Relaxed structures: Sc2PAs

In Sc2PAs, one P atom in 13 was replaced by N, Se or Sb. All runs used one cell of 52 atoms, in which the atoms and the lattice relaxed.

Sc2PAs (R-3m), relaxed in r2SCAN+rVV10+SOC:
{"group": "R-3m", "cell": {"a": 3.804, "c": 18.641}, "sites": [["As", "3a", 0, 0, 0], ["P", "3b", 0, 0, 0.5], ["Sc", "6c", 0, 0, 0.2475]]}

Sc2PAs (R-3m), relaxed in HSE06:
{"group": "R-3m", "cell": {"a": 3.81, "c": 18.672}, "sites": [["As", "3a", 0, 0, 0], ["P", "3b", 0, 0, 0.5], ["Sc", "6c", 0, 0, 0.2475]]}

N substituting for P in Sc2PAs (R-3m), 1 in 13, relaxed in r2SCAN:
{"group": "R-3", "cell": {"a": 13.674, "c": 18.612}, "sites": [["As", "3a", 0, 0, 0], ["As", "18f", 0.0213, 0.5867, 0.6683], ["As", "18f", 0.0512, 0.1787, 0.3341], ["N", "3b", 0, 0, 0.5], ["P", "18f", 0.028, 0.5904, 0.1666], ["P", "18f", 0.0511, 0.1794, 0.8337], ["Sc", "6c", 0, 0, 0.2472], ["Sc", "18f", 0.0254, 0.5901, 0.4188], ["Sc", "18f", 0.0257, 0.5899, 0.9143], ["Sc", "18f", 0.0474, 0.1657, 0.5749], ["Sc", "18f", 0.051, 0.181, 0.0848]]}

N substituting for P in Sc2PAs (R-3m), 1 in 13, relaxed in PBEsol:
{"group": "R-3", "cell": {"a": 13.497, "c": 18.404}, "sites": [["As", "3a", 0, 0, 0], ["As", "18f", 0.0204, 0.5861, 0.6686], ["As", "18f", 0.0512, 0.1789, 0.3338], ["N", "3b", 0, 0, 0.5], ["P", "18f", 0.0277, 0.5904, 0.1667], ["P", "18f", 0.0508, 0.1792, 0.8338], ["Sc", "6c", 0, 0, 0.2469], ["Sc", "18f", 0.0255, 0.5896, 0.9139], ["Sc", "18f", 0.0256, 0.5903, 0.4193], ["Sc", "18f", 0.0472, 0.1651, 0.5744], ["Sc", "18f", 0.0506, 0.1811, 0.0849]]}

N substituting for P in Sc2PAs (R-3m), 1 in 13, relaxed in r2SCAN+rVV10+SOC:
{"group": "R-3", "cell": {"a": 13.632, "c": 18.561}, "sites": [["As", "3a", 0, 0, 0], ["As", "18f", 0.0211, 0.5865, 0.6683], ["As", "18f", 0.0512, 0.1787, 0.3341], ["N", "3b", 0, 0, 0.5], ["P", "18f", 0.0279, 0.5904, 0.1667], ["P", "18f", 0.051, 0.1794, 0.8337], ["Sc", "6c", 0, 0, 0.2472], ["Sc", "18f", 0.0255, 0.5902, 0.4188], ["Sc", "18f", 0.0257, 0.5899, 0.9143], ["Sc", "18f", 0.0474, 0.1656, 0.5749], ["Sc", "18f", 0.0509, 0.181, 0.0848]]}

N substituting for P in Sc2PAs (R-3m), 1 in 13, relaxed in HSE06:
{"group": "R-3", "cell": {"a": 13.653, "c": 18.589}, "sites": [["As", "3b", 0, 0, 0.5], ["As", "18f", 0.0212, 0.4346, 0.1683], ["As", "18f", 0.0512, 0.8725, 0.8341], ["N", "3a", 0, 0, 0], ["P", "18f", 0.028, 0.4376, 0.6666], ["P", "18f", 0.0511, 0.8718, 0.3337], ["Sc", "6c", 0, 0, 0.2529], ["Sc", "18f", 0.0253, 0.4353, 0.9187], ["Sc", "18f", 0.0258, 0.4357, 0.4142], ["Sc", "18f", 0.0473, 0.8817, 0.0748], ["Sc", "18f", 0.051, 0.8699, 0.5847]]}

Se substituting for P in Sc2PAs (R-3m), 1 in 13, relaxed in r2SCAN:
{"group": "R-3", "cell": {"a": 13.769, "c": 18.722}, "sites": [["As", "3a", 0, 0, 0], ["As", "18f", 0.0274, 0.591, 0.666], ["As", "18f", 0.0511, 0.1793, 0.3337], ["P", "18f", 0.0259, 0.5897, 0.1666], ["P", "18f", 0.0515, 0.1796, 0.8331], ["Sc", "6c", 0, 0, 0.2477], ["Sc", "18f", 0.0254, 0.5895, 0.9141], ["Sc", "18f", 0.0256, 0.5893, 0.4194], ["Sc", "18f", 0.0514, 0.1786, 0.0863], ["Sc", "18f", 0.0529, 0.1853, 0.5835], ["Se", "3b", 0, 0, 0.5]]}

Se substituting for P in Sc2PAs (R-3m), 1 in 13, relaxed in PBEsol:
{"group": "R-3", "cell": {"a": 13.606, "c": 18.471}, "sites": [["As", "3b", 0, 0, 0.5], ["As", "18f", 0.0276, 0.4365, 0.1659], ["As", "18f", 0.0512, 0.8718, 0.8336], ["P", "18f", 0.0258, 0.4361, 0.6666], ["P", "18f", 0.0516, 0.8719, 0.3331], ["Sc", "6c", 0, 0, 0.2526], ["Sc", "18f", 0.0255, 0.4362, 0.9195], ["Sc", "18f", 0.0255, 0.4358, 0.4139], ["Sc", "18f", 0.0516, 0.8729, 0.5866], ["Sc", "18f", 0.0528, 0.8678, 0.083], ["Se", "3a", 0, 0, 0]]}

Se substituting for P in Sc2PAs (R-3m), 1 in 13, relaxed in r2SCAN+rVV10+SOC:
{"group": "R-3", "cell": {"a": 13.731, "c": 18.661}, "sites": [["As", "3a", 0, 0, 0], ["As", "18f", 0.0274, 0.591, 0.666], ["As", "18f", 0.0511, 0.1793, 0.3337], ["P", "18f", 0.0259, 0.5897, 0.1666], ["P", "18f", 0.0515, 0.1796, 0.8331], ["Sc", "6c", 0, 0, 0.2477], ["Sc", "18f", 0.0254, 0.5896, 0.9141], ["Sc", "18f", 0.0256, 0.5893, 0.4193], ["Sc", "18f", 0.0514, 0.1787, 0.0863], ["Sc", "18f", 0.0528, 0.1852, 0.5834], ["Se", "3b", 0, 0, 0.5]]}

Se substituting for P in Sc2PAs (R-3m), 1 in 13, relaxed in HSE06:
{"group": "R-3", "cell": {"a": 13.742, "c": 18.688}, "sites": [["As", "3b", 0, 0, 0.5], ["As", "18f", 0.0276, 0.4364, 0.1659], ["As", "18f", 0.0511, 0.8719, 0.8337], ["P", "18f", 0.026, 0.4362, 0.6666], ["P", "18f", 0.0516, 0.8719, 0.3331], ["Sc", "6c", 0, 0, 0.2523], ["Sc", "18f", 0.0254, 0.4359, 0.414], ["Sc", "18f", 0.0256, 0.4363, 0.9194], ["Sc", "18f", 0.0515, 0.8729, 0.5864], ["Sc", "18f", 0.0529, 0.8674, 0.0835], ["Se", "3a", 0, 0, 0]]}

Sb substituting for P in Sc2PAs (R-3m), 1 in 13, relaxed in r2SCAN:
{"group": "R-3", "cell": {"a": 13.821, "c": 18.756}, "sites": [["As", "3a", 0, 0, 0], ["As", "18f", 0.0294, 0.5925, 0.6652], ["As", "18f", 0.0513, 0.1798, 0.333], ["P", "18f", 0.0244, 0.5893, 0.1666], ["P", "18f", 0.0515, 0.1796, 0.8329], ["Sb", "3b", 0, 0, 0.5], ["Sc", "6c", 0, 0, 0.2479], ["Sc", "18f", 0.0255, 0.5895, 0.9141], ["Sc", "18f", 0.0258, 0.5895, 0.4195], ["Sc", "18f", 0.0517, 0.1782, 0.0868], ["Sc", "18f", 0.0539, 0.189, 0.5849]]}

Sb substituting for P in Sc2PAs (R-3m), 1 in 13, relaxed in PBEsol:
{"group": "R-3", "cell": {"a": 13.643, "c": 18.532}, "sites": [["As", "3a", 0, 0, 0], ["As", "18f", 0.03, 0.5929, 0.665], ["As", "18f", 0.0513, 0.1797, 0.3332], ["P", "18f", 0.0246, 0.5893, 0.1666], ["P", "18f", 0.0517, 0.1798, 0.8328], ["Sb", "3b", 0, 0, 0.5], ["Sc", "6c", 0, 0, 0.2476], ["Sc", "18f", 0.0255, 0.5897, 0.9138], ["Sc", "18f", 0.0257, 0.5893, 0.4197], ["Sc", "18f", 0.052, 0.1781, 0.0873], ["Sc", "18f", 0.0541, 0.1897, 0.5849]]}

Sb substituting for P in Sc2PAs (R-3m), 1 in 13, relaxed in r2SCAN+rVV10+SOC:
{"group": "R-3", "cell": {"a": 13.778, "c": 18.704}, "sites": [["As", "3b", 0, 0, 0.5], ["As", "18f", 0.0295, 0.4369, 0.1652], ["As", "18f", 0.0513, 0.8715, 0.8331], ["P", "18f", 0.0245, 0.4351, 0.6666], ["P", "18f", 0.0515, 0.8719, 0.3329], ["Sb", "3a", 0, 0, 0], ["Sc", "6c", 0, 0, 0.2521], ["Sc", "18f", 0.0254, 0.4359, 0.4141], ["Sc", "18f", 0.0258, 0.4364, 0.9194], ["Sc", "18f", 0.0518, 0.8736, 0.5868], ["Sc", "18f", 0.0539, 0.8649, 0.0849]]}

Sb substituting for P in Sc2PAs (R-3m), 1 in 13, relaxed in HSE06:
{"group": "R-3", "cell": {"a": 13.798, "c": 18.732}, "sites": [["As", "3a", 0, 0, 0], ["As", "18f", 0.0295, 0.5926, 0.6651], ["As", "18f", 0.0513, 0.1798, 0.333], ["P", "18f", 0.0244, 0.5894, 0.1667], ["P", "18f", 0.0514, 0.1796, 0.8329], ["Sb", "3b", 0, 0, 0.5], ["Sc", "6c", 0, 0, 0.2479], ["Sc", "18f", 0.0254, 0.5894, 0.914], ["Sc", "18f", 0.0259, 0.5896, 0.4195], ["Sc", "18f", 0.0517, 0.1782, 0.0868], ["Sc", "18f", 0.0539, 0.1889, 0.5849]]}
